Cd2HgSSe2 (Cmc21)

The starting structure is a calculated one from the Alexandria database (agm004751303).

How was it computed?
Structure relaxed by HSE06 in our DFT code. Also run on that structure: the hybrid HISS+SOC (our DFT code). Relaxed separately: r2SCAN (our DFT code).

Computing times, on virtual CPUs of a shared AMD EPYC server
Method | k-points | One run
HSE06 (our DFT code) | 4×4×4 | 90 s on 6 CPUs
HSE06 (VASP) | 2×2×2 | not given
r2SCAN (our DFT code) | 4×4×4 | 2.2 min on 1 CPU
MS1 (VASP) | 4×4×4 | not given
r2SCAN+D3(BJ)-ATM (our DFT code) | 4×4×4 | 75 s on 1 CPU
HISS+SOC (our DFT code) | 2×2×2 | 2.2 min on 4 CPUs
One run is the wall time to compute the 12-atom cell from scratch, at fixed geometry with those k-points, plus any analysis of its bands, orbitals and charges, which differs between methods. Semilocal runs correct the energies, forces and stresses of HSE06 (VASP) for a coarse k-mesh, and a single run's time leaves them out.

The formation energy's elemental references include the S8 molecule. HISS is a doubly range-separated hybrid on PBE, with exact exchange only at middle range.

Where are the atoms?
data_Cd2HgSSe2
_symmetry_space_group_name_H-M 'Cmc21'
_symmetry_Int_Tables_number 36
_cell_length_a 12.882
_cell_length_b 7.434
_cell_length_c 7.004
_cell_angle_alpha 90
_cell_angle_beta 90
_cell_angle_gamma 90
loop_
_atom_site_label
_atom_site_fract_x
_atom_site_fract_y
_atom_site_fract_z
S1 0 0.1639 0.633
Se1 0.1658 0.3329 0.1358
Cd1 0.3382 0.1723 0.0159
Hg1 0 0.1589 0.0004

Cd has 1 S at 2.55 and 3 Se at 2.66 Å; Hg has 2 S at 2.57 and 2 Se at 2.67 Å.

What does the calculation predict?
Band gap (eV): HSE06 gives 1.16, r2SCAN gives 0.67, HISS+SOC gives 1.46
Formation energy (eV/atom): HSE06 gives −0.604, r2SCAN gives −0.595
Volume per atom (Å³): HSE06 gives 27.94, r2SCAN gives 27.88
Harmonic-mean electron mass (m_e): r2SCAN gives 0.072
Harmonic-mean hole mass (m_e): r2SCAN gives 0.23

In HSE06 the gap is direct; the valence edge is mainly Se p and S p; the conduction edge is mainly Cd s, Se s and Hg s. Rev-vdW-DF2 in the program VASP disagrees on the band gap, giving 0.11 eV. Local-orbital PBEsol in the program GPAW disagrees on the band gap, giving 0.16 eV.

What is known of its stability?
At 0 K, PBEsol in our DFT code finds no imaginary vibration at the zone centre.